Computed properties of Cu6AuAl (P-6m2)

This crystal was built from Cu6ZnAl (P-6m2) by replacing Zn by Au.

The geometry is from r2SCAN (our DFT code, 500 eV cutoff) under symmetry constraints. Values from PBEsol (our DFT code) and the machine-learned potential PET-OMAD-S follow a separate relaxation.

Computing times, on virtual CPUs of a shared AMD EPYC server
Method | k-points | One run
r2SCAN (our DFT code) | 9×9×9 | 85 s on 1 CPU
PBEsol (our DFT code) | 9×9×9 | 56 s on 1 CPU
rMS-RPBEl (VASP) | 9×9×9 | not given
r2SCAN+D4 (our DFT code) | 9×9×9 | 1.9 min on 1 CPU
HSE06 (our DFT code) | 7×7×7 | 64 s on 6 CPUs
HISS (our DFT code) | 7×7×7 | 61 s on 6 CPUs
PET-OMAD-S | n/a | under 1 s on 1 CPU
One run is the wall time to compute the 8-atom cell from scratch, at fixed geometry with those k-points, plus any analysis of its bands, orbitals and charges, which differs between methods.

The resistivity is only the part that phonons cause in a perfect, ordered crystal, by the Boltzmann equation with harmonic phonons and no thermal expansion. In tests, half of 74 compounds measured 1.1 to 2 times r2SCAN's value, or 1.2 to 2.1 times PBEsol's, in part from their defects. A quarter measured more, carbides often several times as much, and a few about a third less than was computed. Spin-orbit coupling is left out, and can matter with Au: in tests with Ta, W, Re, Ir and Pt, leaving it out put the resistivity 4 to 36% low. The mean over directions is the inverse of the mean conductivity, and is near a polycrystal's value.

Method | Formation energy (eV/atom) | Volume per atom (Å³) | Resistivity from phonons at 300 K (mean over directions), in μΩ cm | Bulk modulus (GPa)
r2SCAN | −0.100 | 12.62 | 4.86 | n/a
PBEsol | −0.107 | 12.46 | 4.90 | 161
PET-OMAD-S | −0.096 | 12.46 | n/a | 147

It has no band gap in r2SCAN. It has none in HSE06 or HISS either.

At 0 K, r2SCAN finds no imaginary vibration in a supercell of 96 atoms.

data_Cu6AuAl
_symmetry_space_group_name_H-M 'P-6m2'
_symmetry_Int_Tables_number 187
_cell_length_a 5.246
_cell_length_b 5.246
_cell_length_c 4.235
_cell_angle_alpha 90
_cell_angle_beta 90
_cell_angle_gamma 120
loop_
_atom_site_label
_atom_site_fract_x
_atom_site_fract_y
_atom_site_fract_z
Al1 0 0 0.5
Cu1 0.1671 0.3342 0
Cu2 0.0138 0.5069 0.5
Au1 0.6667 0.3333 0